Relaxed structures: Te

In pure Te, one Te atom in 27 was replaced by Se, Sb or Bi. All runs used one cell of 27 atoms, in which the atoms and the lattice relaxed.

Te (P3221), relaxed in PBE+D3(BJ) (VASP) (doubtful: the k-mesh, or the interpolation on it, may be too coarse):
{"group": "P3_221", "cell": {"a": 4.329, "c": 6.067}, "sites": [["Te", "3b", 0, 0.2695, "5/6"]]}

Te (P3221), relaxed in r2SCAN+D3(BJ) (GPAW) (doubtful: the k-mesh, or the interpolation on it, may be too coarse):
{"group": "P3_221", "cell": {"a": 4.536, "c": 5.921}, "sites": [["Te", "3b", 0, 0.2537, "5/6"]]}

Se substituting for Te in Te (P3221), 1 in 27, relaxed in PBE+D3(BJ) (VASP) (doubtful: the k-mesh, or the interpolation on it, may be too coarse):
27
Lattice="6.4969 3.751 -6.0292 6.4892 -3.7585 6.0155 0.0104 -7.499 -6.0155" pbc="T T T"
Se 6.008 -2.887 -10.038
Te 7.664 -3.725 -8.11
Te 5.94 -4.746 -6.06
Te 10.225 -4.776 -6.024
Te 8.07 -1.005 -6.047
Te 5.894 2.758 -5.951
Te 3.775 -6.472 -4.015
Te 8.073 -6.488 -4.01
Te 1.586 -2.728 -4.021
Te 5.914 -2.737 -4.036
Te 10.243 -2.743 -4.022
Te 3.722 1.002 -4.017
Te 8.074 1.015 -4.022
Te 5.494 -7.506 -1.997
Te 9.836 -7.503 -2.003
Te 3.344 -3.729 -2.002
Te 7.665 -3.747 -2.018
Te 12.013 -3.743 -2.021
Te 5.497 -0.008 -2.018
Te 9.825 0.008 -1.998
Te 8.072 -8.521 -0.013
Te 5.905 -4.763 0.002
Te 10.246 -4.762 -0.019
Te 3.751 -1.016 0.002
Te 8.05 -1.012 -0.013
Te 5.906 -2.741 2.02
Te 7.633 -3.768 4.044

Sb substituting for Te in Te (P3221), 1 in 27, relaxed in PBE+D3(BJ) (VASP) (doubtful: the k-mesh, or the interpolation on it, may be too coarse):
27
Lattice="6.4623 3.731 -5.9473 6.5617 -3.7476 6.0521 -0.0354 -7.5564 -6.0521" pbc="T T T"
Sb 5.751 -2.619 -9.994
Te 7.62 -3.75 -8.029
Te 5.869 -4.788 -6.038
Te 3.703 -1.101 -5.992
Te 10.202 -4.81 -5.949
Te 8.036 -1.069 -5.92
Te 1.406 -4.896 -5.78
Te 8.094 -6.571 -4.051
Te 3.772 -6.556 -3.993
Te 5.915 -2.808 -3.987
Te 3.722 0.951 -3.995
Te 1.575 -2.799 -3.937
Te 10.238 -2.774 -3.942
Te 8.065 0.99 -3.942
Te 9.994 -7.474 -2.208
Te 5.559 -7.565 -1.996
Te 3.376 -3.793 -1.961
Te 7.7 -3.808 -1.969
Te 5.499 0 -1.983
Te 9.862 -0.014 -1.963
Te 12.019 -3.761 -1.934
Te 5.94 -4.824 0.034
Te 8.089 -1.072 0.025
Te 3.743 -1.014 0.047
Te 12.392 -0.995 0.146
Te 5.967 -2.778 2.051
Te 7.705 -3.729 4.103

Bi substituting for Te in Te (P3221), 1 in 27, relaxed in PBE+D3(BJ) (VASP) (doubtful: the k-mesh, or the interpolation on it, may be too coarse):
27
Lattice="6.4601 3.7297 -5.9668 6.5694 -3.7308 6.0921 -0.0537 -7.5547 -6.0921" pbc="T T T"
Bi 5.724 -2.601 -10.042
Te 7.625 -3.784 -8.015
Te 5.859 -4.784 -6.033
Te 10.203 -4.782 -5.965
Te 3.707 -1.092 -6.002
Te 8.039 -1.069 -5.941
Te 1.449 -4.862 -5.841
Te 8.062 -6.563 -4.068
Te 3.72 -6.559 -4.005
Te 1.58 -2.782 -3.957
Te 5.905 -2.796 -3.988
Te 10.219 -2.74 -3.95
Te 3.747 0.981 -4.02
Te 8.067 0.988 -3.95
Te 9.929 -7.49 -2.184
Te 5.535 -7.56 -2.023
Te 3.364 -3.794 -1.966
Te 7.69 -3.798 -1.973
Te 5.497 0.006 -1.987
Te 9.863 -0.017 -1.959
Te 11.996 -3.747 -1.935
Te 5.941 -4.808 0.039
Te 8.1 -1.059 0.033
Te 3.743 -1.007 0.053
Te 12.421 -1.015 0.115
Te 5.965 -2.762 2.055
Te 7.71 -3.716 4.1

Bi substituting for Te in Te (P3221), 1 in 27, relaxed in r2SCAN+D3(BJ) (GPAW) (doubtful: the k-mesh, or the interpolation on it, may be too coarse):
27
Lattice="6.696 3.8659 -5.8543 6.837 -3.9084 5.9813 -0.0337 -7.8752 -5.9813" pbc="T T T"
Bi 5.976 -2.776 -9.856
Te 7.85 -3.949 -7.863
Te 10.674 -4.974 -5.87
Te 6.118 -4.918 -5.907
Te 3.847 -1.12 -5.877
Te 8.379 -1.093 -5.819
Te 1.472 -5.069 -5.696
Te 8.503 -6.917 -4.001
Te 3.961 -6.904 -3.94
Te 1.637 -3.026 -3.875
Te 6.171 -2.969 -3.896
Te 10.681 -2.992 -3.875
Te 3.896 0.914 -3.936
Te 8.416 0.931 -3.875
Te 10.355 -7.796 -2.18
Te 5.748 -7.878 -2
Te 3.43 -3.961 -1.924
Te 7.924 -3.959 -1.935
Te 12.402 -3.977 -1.879
Te 5.638 -0.002 -1.947
Te 10.188 -0.049 -1.93
Te 6.201 -4.954 0.04
Te 8.45 -1.063 0.029
Te 3.918 -0.995 0.052
Te 12.925 -1.018 0.114
Te 6.221 -2.941 2.001
Te 7.935 -3.869 4.012
